Relaxed structures: Ge5Si11

One point defect at a time was put into Ge5Si11: Si vacancy (site 1 of 11); Ge vacancy (site 4 of 5); Ge interstitial. The perfect cell has 32 atoms. Its lattice was held, and the atoms relaxed.

A neutral Si vacancy (site 1 of 11) in Ge5Si11 (Pm), 32-atom cell, relaxed in PBEsol (GPAW):
31
Lattice="0 -7.8065 0 6.7445 -3.9033 -0.0035 -2.2547 3.9033 12.7248" pbc="T T T"
Ge 5.613 -9.793 1.567
Ge 5.613 -5.82 1.567
Si 2.237 -3.903 1.557
Ge 3.26 -5.958 2.307
Ge 3.26 -1.848 2.307
Ge 0.284 0 2.278
Ge 0.003 -3.903 2.385
Si 0.037 0 4.748
Si 3.358 -5.865 4.765
Si 0.001 -3.903 4.8
Si 3.358 -1.941 4.765
Si 4.508 -3.903 5.532
Si 4.49 -7.807 5.555
Si 1.122 -5.855 5.569
Si 1.122 -1.952 5.569
Si 4.489 -7.807 7.936
Si 1.118 -5.853 7.942
Si 1.118 -1.953 7.942
Si 4.498 -3.903 7.978
Si 2.221 -3.903 8.732
Si -1.118 -1.974 8.738
Si 2.237 0 8.698
Si -1.118 1.974 8.738
Ge 2.232 0 11.111
Ge 2.17 -3.903 11.193
Ge -1.103 -2.004 11.195
Ge -1.103 2.004 11.195
Si 3.362 -5.849 11.904
Si 3.362 -1.957 11.904
Si -0.022 0 11.938
Si -0.02 -3.903 12.282

A neutral Ge vacancy (site 4 of 5) in Ge5Si11 (Pm), 32-atom cell, relaxed in PBEsol (GPAW):
31
Lattice="0 -7.8065 0 6.7445 -3.9033 -0.0035 -2.2547 3.9033 12.7248" pbc="T T T"
Ge 5.755 -5.855 1.38
Ge 5.636 -9.758 1.548
Si 2.283 -7.795 1.532
Si 2.283 -3.915 1.532
Ge 3.454 -5.855 2.362
Ge 0.058 -3.907 2.401
Ge 3.359 -1.952 2.401
Ge 0.058 0.003 2.401
Si -0.015 -3.902 4.826
Si 3.353 -1.952 4.824
Si -0.015 -0.002 4.826
Si 3.361 -5.855 4.877
Si 4.488 -7.827 5.621
Si 1.07 -5.855 5.644
Si 4.488 -3.883 5.621
Si 1.104 -1.952 5.589
Si 1.077 -1.952 7.949
Si 4.441 -7.836 8.017
Si 4.441 -3.873 8.017
Si 0.935 -5.855 8.066
Si 2.169 -3.93 8.691
Si -1.179 -1.952 8.694
Si 2.169 0.027 8.691
Si -1.302 1.952 9.082
Ge 2.274 -3.862 11.092
Ge -1.134 -1.952 11.098
Ge 2.274 -0.041 11.092
Si 3.722 -1.952 11.608
Si 3.354 -5.855 11.877
Si 0 -3.924 11.898
Si 0 0.02 11.898

A neutral Ge interstitial in Ge5Si11 (Pm), 32-atom cell, relaxed in PBEsol (GPAW):
33
Lattice="0 -7.8065 0 6.7445 -3.9033 -0.0035 -2.2547 3.9033 12.7248" pbc="T T T"
Ge 5.621 -9.758 1.452
Si 2.26 -7.784 1.538
Ge 5.584 -5.855 1.533
Si 2.26 -3.926 1.538
Ge 3.335 -5.855 2.424
Ge 0.05 -3.857 2.414
Ge 3.292 -1.952 2.394
Ge 0.05 -0.047 2.414
Ge 5.632 -9.758 4.092
Si 3.367 -5.855 4.825
Si 0.059 -3.811 4.899
Si 3.269 -1.952 4.879
Si 0.059 -0.092 4.899
Si 4.479 -7.782 5.602
Si 1.149 -5.855 5.613
Si 4.479 -3.927 5.602
Si 1.129 -1.952 5.73
Si 4.497 -7.812 7.949
Si 4.497 -3.898 7.949
Si 1.113 -5.855 7.951
Si 1.122 -1.952 8.03
Si 2.244 -3.909 8.667
Si -1.133 -1.952 8.674
Si 2.244 0.006 8.667
Si -1.128 1.952 8.688
Ge 2.227 -3.892 11.07
Ge -1.112 -1.952 11.079
Ge 2.227 -0.011 11.07
Ge -1.125 1.952 11.101
Si 3.364 -5.855 11.787
Si -0.01 -3.902 11.921
Si 3.363 -1.952 11.874
Si -0.01 -0.001 11.921
